Relaxed structures: Zn3Ta2O8

In Zn3Ta2O8, one Ta atom in 4 was replaced by Zr or Sn. All runs used one cell of 26 atoms, in which the atoms and the lattice relaxed.

Zn3Ta2O8 (C2/c), relaxed in r2SCAN+rVV10:
{"group": "C2/c", "cell": {"a": 8.855, "b": 8.381, "c": 9.457, "beta": 116.35}, "sites": [["O", "8f", 0.0417, 0.1018, 0.6053], ["O", "8f", 0.0576, 0.3652, 0.0922], ["O", "8f", 0.1501, 0.1361, 0.3567], ["O", "8f", 0.196, 0.3774, 0.8539], ["Ta", "8f", 0.0821, 0.1429, 0.1277], ["Zn", "4e", 0, 0.2376, 0.75], ["Zn", "8f", 0.157, 0.476, 0.4936]]}

Zr substituting for Ta in Zn3Ta2O8 (C2/c), 1 in 4, spin-polarized, relaxed in r2SCAN:
26
Lattice="4.4397 -4.2066 -0.0199 4.4755 4.244 -0.0416 -4.2572 -0.0396 8.5974" pbc="T T T"
Zn 3.006 0.199 0.096
O 4.559 1.164 0.75
O 4.328 -3.376 0.894
Ta 4.638 3.034 1.046
O 6.965 -1.116 1.171
O 2.059 -1.05 1.254
Zn 3.37 -2.222 2.137
O -0.175 -1.127 3.042
O 4.696 -1.024 2.966
Ta 2.153 3.04 3.152
O 2.392 -3.396 3.314
O 2.264 1.153 3.381
Zn 3.767 0.202 4.196
Zn 0.943 -0.148 4.27
O 2.462 -1.063 4.985
O 2.243 3.302 5.118
Zr 2.506 -3.025 5.397
O 0.072 1.011 5.519
O 4.77 1.146 5.527
Zn 1.307 2.19 6.411
O 2.579 1.026 7.36
Ta 0.02 -3.036 7.5
O -2.352 1.114 7.457
O 0.317 3.34 7.664
O 0.056 -1.17 7.85
Zn 1.609 -0.197 8.511

Zr substituting for Ta in Zn3Ta2O8 (C2/c), 1 in 4, spin-polarized, relaxed in PBEsol:
26
Lattice="4.4335 -4.2074 -0.0177 4.4658 4.2412 -0.0387 -4.2447 -0.0372 8.585" pbc="T T T"
Zn 3.004 0.185 0.081
O 4.54 1.164 0.747
O 4.315 -3.381 0.896
Ta 4.624 3.036 1.049
O 6.953 -1.112 1.172
O 2.058 -1.049 1.252
Zn 3.366 -2.22 2.135
O -0.173 -1.123 3.04
O 4.688 -1.023 2.958
Ta 2.153 3.046 3.156
O 2.399 -3.398 3.311
O 2.27 1.156 3.387
Zn 3.761 0.191 4.197
Zn 0.942 -0.143 4.268
O 2.456 -1.071 4.973
O 2.23 3.309 5.119
Zr 2.506 -3.023 5.387
O 0.069 1.006 5.521
O 4.767 1.139 5.518
Zn 1.304 2.187 6.406
O 2.578 1.027 7.352
O -2.343 1.109 7.444
Ta 0.033 -3.043 7.49
O 0.323 3.344 7.654
O 0.073 -1.173 7.848
Zn 1.612 -0.185 8.509

Zr substituting for Ta in Zn3Ta2O8 (C2/c), 1 in 4, spin-polarized, relaxed in r2SCAN+rVV10:
26
Lattice="4.433 -4.1842 -0.0265 4.4728 4.2257 -0.0453 -4.2629 -0.0385 8.5438" pbc="T T T"
Zn 3 0.218 0.112
O 4.57 1.148 0.756
O 4.33 -3.352 0.887
Ta 4.637 3.018 1.038
O 6.961 -1.119 1.142
O 2.056 -1.04 1.249
Zn 3.363 -2.211 2.12
O 4.684 -1.012 2.935
O -0.185 -1.135 3.033
Ta 2.145 3.024 3.124
O 2.369 -3.372 3.284
O 2.241 1.135 3.336
Zn 3.762 0.22 4.147
Zn 0.943 -0.162 4.247
O 2.474 -1.042 4.968
O 2.25 3.281 5.089
Zr 2.501 -3.007 5.364
O 0.071 1 5.485
O 4.767 1.161 5.469
Zn 1.298 2.183 6.368
O 2.565 1.018 7.302
Ta 0.004 -3.012 7.441
O -2.364 1.128 7.422
O 0.299 3.324 7.605
O 0.023 -1.146 7.778
Zn 1.593 -0.209 8.433

Sn substituting for Ta in Zn3Ta2O8 (C2/c), 1 in 4, spin-polarized, relaxed in r2SCAN:
26
Lattice="4.4324 -4.2084 -0.0342 4.4495 4.2261 -0.0198 -4.2342 0.0062 8.5676" pbc="T T T"
Zn 3.009 0.228 0.042
O 4.568 1.16 0.755
O 4.347 -3.352 0.863
Ta 4.65 3.02 1.059
O 6.95 -1.115 1.182
O 2.085 -1.026 1.23
Zn 3.383 -2.215 2.124
O -0.155 -1.121 3.031
O 4.697 -1.029 2.976
Ta 2.16 3.012 3.157
O 2.402 -3.368 3.311
O 2.238 1.146 3.449
Zn 3.765 0.174 4.205
Zn 0.902 -0.17 4.33
O 2.437 -1.063 5.021
O 2.264 3.313 5.145
Sn 2.443 -3.067 5.35
O 0.022 1.034 5.501
O 4.782 1.156 5.492
Zn 1.242 2.226 6.393
O 2.561 1.047 7.286
O -2.327 1.206 7.397
Ta 0.01 -2.977 7.472
O 0.306 3.383 7.658
O 0.055 -1.11 7.782
Zn 1.622 -0.183 8.467

Sn substituting for Ta in Zn3Ta2O8 (C2/c), 1 in 4, spin-polarized, relaxed in PBEsol:
26
Lattice="4.4271 -4.2007 -0.0343 4.4498 4.2244 -0.0157 -4.228 0.0076 8.5748" pbc="T T T"
Zn 3.011 0.216 0.034
O 4.552 1.162 0.754
O 4.342 -3.349 0.866
Ta 4.645 3.025 1.065
O 6.947 -1.098 1.18
O 2.086 -1.028 1.226
Zn 3.384 -2.207 2.128
O -0.153 -1.12 3.028
O 4.695 -1.025 2.971
Ta 2.166 3.011 3.16
O 2.411 -3.371 3.302
O 2.255 1.146 3.456
Zn 3.764 0.153 4.229
Zn 0.908 -0.168 4.324
O 2.435 -1.051 5.044
O 2.258 3.318 5.147
Sn 2.442 -3.042 5.349
O 0.033 1.031 5.51
O 4.773 1.158 5.506
Zn 1.239 2.234 6.396
O 2.558 1.075 7.311
O -2.329 1.187 7.41
Ta 0.007 -2.973 7.479
O 0.308 3.387 7.668
O 0.074 -1.104 7.797
Zn 1.626 -0.162 8.481

Sn substituting for Ta in Zn3Ta2O8 (C2/c), 1 in 4, spin-polarized, relaxed in r2SCAN+rVV10:
26
Lattice="4.4275 -4.1885 -0.0406 4.4445 4.2061 -0.0235 -4.2396 0.0091 8.5151" pbc="T T T"
Zn 3.006 0.248 0.053
O 4.583 1.143 0.758
O 4.352 -3.332 0.856
Ta 4.651 3.003 1.054
O 6.948 -1.122 1.154
O 2.087 -1.012 1.225
Zn 3.377 -2.207 2.105
O 4.684 -1.019 2.943
O -0.162 -1.128 3.023
Ta 2.149 2.996 3.13
O 2.382 -3.347 3.278
O 2.215 1.13 3.411
Zn 3.756 0.188 4.156
Zn 0.896 -0.185 4.317
O 2.445 -1.045 5.003
O 2.267 3.294 5.116
Sn 2.441 -3.05 5.315
O 4.776 1.168 5.437
O 0.017 1.026 5.469
Zn 1.231 2.219 6.35
O 2.546 1.035 7.225
Ta -0.005 -2.956 7.413
O -2.338 1.223 7.362
O 0.287 3.367 7.601
O 0.023 -1.09 7.715
Zn 1.609 -0.198 8.392
